Relaxed structures: ScInCS

A uniaxial stress strained ScInCS along [001]. Positive strain is tensile. Indices refer to the conventional cell of the ordered crystal (P2/m). The atoms and the rest of the lattice relaxed, so that the only stress is the imposed one.

ScInCS (P2/m), +0.5% uniaxial strain along [001], relaxed in r2SCAN (VASP):
{"group": "P2/m", "cell": {"a": 6.074, "b": 3.51, "c": 6.431, "beta": 109.54}, "sites": [["C", "1a", 0, 0, 0], ["C", "1e", 0.5, 0.5, 0], ["In", "2n", 0.2412, 0.5, 0.1959], ["S", "1f", 0, 0.5, 0.5], ["S", "1g", 0.5, 0, 0.5], ["Sc", "2m", 0.2561, 0, 0.7983]]}

ScInCS (P2/m), +0.5% uniaxial strain along [001], relaxed in PBEsol (GPAW):
{"group": "P2/m", "cell": {"a": 6.01, "b": 3.47, "c": 6.396, "beta": 109.78}, "sites": [["C", "1a", 0, 0, 0], ["C", "1e", 0.5, 0.5, 0], ["In", "2n", 0.2425, 0.5, 0.1962], ["S", "1f", 0, 0.5, 0.5], ["S", "1g", 0.5, 0, 0.5], ["Sc", "2m", 0.2545, 0, 0.798]]}

ScInCS (P2/m), +1% uniaxial strain along [001], relaxed in r2SCAN (VASP):
{"group": "P2/m", "cell": {"a": 6.074, "b": 3.506, "c": 6.463, "beta": 109.76}, "sites": [["C", "1a", 0, 0, 0], ["C", "1e", 0.5, 0.5, 0], ["In", "2n", 0.2419, 0.5, 0.1958], ["S", "1f", 0, 0.5, 0.5], ["S", "1g", 0.5, 0, 0.5], ["Sc", "2m", 0.2554, 0, 0.7983]]}

ScInCS (P2/m), +1% uniaxial strain along [001], relaxed in PBEsol (GPAW):
{"group": "P2/m", "cell": {"a": 6.008, "b": 3.466, "c": 6.428, "beta": 109.99}, "sites": [["C", "1a", 0, 0, 0], ["C", "1e", 0.5, 0.5, 0], ["In", "2n", 0.2432, 0.5, 0.196], ["S", "1f", 0, 0.5, 0.5], ["S", "1g", 0.5, 0, 0.5], ["Sc", "2m", 0.2538, 0, 0.798]]}

ScInCS (P2/m), +1.5% uniaxial strain along [001], relaxed in r2SCAN (VASP):
{"group": "P2/m", "cell": {"a": 6.074, "b": 3.503, "c": 6.495, "beta": 110.0}, "sites": [["C", "1a", 0, 0, 0], ["C", "1e", 0.5, 0.5, 0], ["In", "2n", 0.2427, 0.5, 0.1956], ["S", "1f", 0, 0.5, 0.5], ["S", "1g", 0.5, 0, 0.5], ["Sc", "2m", 0.2546, 0, 0.7984]]}

ScInCS (P2/m), +1.5% uniaxial strain along [001], relaxed in PBEsol (GPAW):
{"group": "P2/m", "cell": {"a": 6.007, "b": 3.463, "c": 6.46, "beta": 110.21}, "sites": [["C", "1a", 0, 0, 0], ["C", "1e", 0.5, 0.5, 0], ["In", "2n", 0.244, 0.5, 0.1959], ["S", "1f", 0, 0.5, 0.5], ["S", "1g", 0.5, 0, 0.5], ["Sc", "2m", 0.253, 0, 0.7981]]}

ScInCS (P2/m), +1.5% uniaxial strain along [001], other dimensions held, relaxed in r2SCAN (VASP):
{"group": "P2/m", "cell": {"a": 6.086, "b": 3.513, "c": 6.495, "beta": 109.59}, "sites": [["C", "1a", 0, 0, 0], ["C", "1e", 0.5, 0.5, 0], ["In", "2n", 0.2418, 0.5, 0.1957], ["S", "1f", 0, 0.5, 0.5], ["S", "1g", 0.5, 0, 0.5], ["Sc", "2m", 0.2556, 0, 0.7987]]}

ScInCS (P2/m), +1.5% uniaxial strain along [001], other dimensions held, relaxed in PBEsol (GPAW):
{"group": "P2/m", "cell": {"a": 6.022, "b": 3.474, "c": 6.46, "beta": 109.84}, "sites": [["C", "1a", 0, 0, 0], ["C", "1e", 0.5, 0.5, 0], ["In", "2n", 0.2431, 0.5, 0.196], ["S", "1f", 0, 0.5, 0.5], ["S", "1g", 0.5, 0, 0.5], ["Sc", "2m", 0.254, 0, 0.7984]]}
